Relaxed structures: Li2Se

A uniaxial stress strained Li2Se along [001]. Positive strain is tensile. The atoms and the rest of the lattice relaxed, so that the only stress is the imposed one.

Li2Se (Fm-3m), -1.6% uniaxial strain along [001], relaxed in PBEsol (Quantum ESPRESSO):
{"group": "I4/mmm", "cell": {"a": 4.22, "c": 5.852}, "sites": [["Li", "4d", 0, 0.5, 0.25], ["Se", "2a", 0, 0, 0]]}

Li2Se (Fm-3m), -1.6% uniaxial strain along [001], relaxed in PBE (VASP):
{"group": "I4/mmm", "cell": {"a": 4.267, "c": 5.918}, "sites": [["Li", "4d", 0, 0.5, 0.25], ["Se", "2a", 0, 0, 0]]}

Li2Se (Fm-3m), -1.6% uniaxial strain along [001], relaxed in r2SCAN (VASP):
{"group": "I4/mmm", "cell": {"a": 4.249, "c": 5.893}, "sites": [["Li", "4d", 0, 0.5, 0.25], ["Se", "2a", 0, 0, 0]]}

Li2Se (Fm-3m), -0.8% uniaxial strain along [001], relaxed in PBEsol (Quantum ESPRESSO):
{"group": "I4/mmm", "cell": {"a": 4.212, "c": 5.899}, "sites": [["Li", "4d", 0, 0.5, 0.25], ["Se", "2a", 0, 0, 0]]}

Li2Se (Fm-3m), -0.8% uniaxial strain along [001], relaxed in PBE (VASP):
{"group": "I4/mmm", "cell": {"a": 4.26, "c": 5.966}, "sites": [["Li", "4d", 0, 0.5, 0.25], ["Se", "2a", 0, 0, 0]]}

Li2Se (Fm-3m), -0.8% uniaxial strain along [001], relaxed in r2SCAN (VASP):
{"group": "I4/mmm", "cell": {"a": 4.242, "c": 5.941}, "sites": [["Li", "4d", 0, 0.5, 0.25], ["Se", "2a", 0, 0, 0]]}

Li2Se (Fm-3m), +0.8% uniaxial strain along [001], relaxed in PBEsol (Quantum ESPRESSO):
{"group": "I4/mmm", "cell": {"a": 4.198, "c": 5.994}, "sites": [["Li", "4d", 0, 0.5, 0.25], ["Se", "2a", 0, 0, 0]]}

Li2Se (Fm-3m), +0.8% uniaxial strain along [001], relaxed in PBE (VASP):
{"group": "I4/mmm", "cell": {"a": 4.246, "c": 6.062}, "sites": [["Li", "4d", 0, 0.5, 0.25], ["Se", "2a", 0, 0, 0]]}

Li2Se (Fm-3m), +0.8% uniaxial strain along [001], relaxed in r2SCAN (VASP):
{"group": "I4/mmm", "cell": {"a": 4.228, "c": 6.037}, "sites": [["Li", "4d", 0, 0.5, 0.25], ["Se", "2a", 0, 0, 0]]}

Li2Se (Fm-3m), +1.6% uniaxial strain along [001], relaxed in PBEsol (Quantum ESPRESSO):
{"group": "I4/mmm", "cell": {"a": 4.191, "c": 6.042}, "sites": [["Li", "4d", 0, 0.5, 0.25], ["Se", "2a", 0, 0, 0]]}

Li2Se (Fm-3m), +1.6% uniaxial strain along [001], relaxed in PBE (VASP):
{"group": "I4/mmm", "cell": {"a": 4.239, "c": 6.11}, "sites": [["Li", "4d", 0, 0.5, 0.25], ["Se", "2a", 0, 0, 0]]}

Li2Se (Fm-3m), +1.6% uniaxial strain along [001], relaxed in r2SCAN (VASP):
{"group": "I4/mmm", "cell": {"a": 4.221, "c": 6.085}, "sites": [["Li", "4d", 0, 0.5, 0.25], ["Se", "2a", 0, 0, 0]]}

Li2Se (Fm-3m), +1.6% uniaxial strain along [001], other dimensions held, relaxed in PBEsol (Quantum ESPRESSO):
{"group": "I4/mmm", "cell": {"a": 4.205, "c": 6.042}, "sites": [["Li", "4d", 0, 0.5, 0.25], ["Se", "2a", 0, 0, 0]]}

Li2Se (Fm-3m), +1.6% uniaxial strain along [001], other dimensions held, relaxed in PBE (VASP):
{"group": "I4/mmm", "cell": {"a": 4.253, "c": 6.11}, "sites": [["Li", "4d", 0, 0.5, 0.25], ["Se", "2a", 0, 0, 0]]}

Li2Se (Fm-3m), +1.6% uniaxial strain along [001], other dimensions held, relaxed in r2SCAN (VASP):
{"group": "I4/mmm", "cell": {"a": 4.235, "c": 6.085}, "sites": [["Li", "4d", 0, 0.5, 0.25], ["Se", "2a", 0, 0, 0]]}
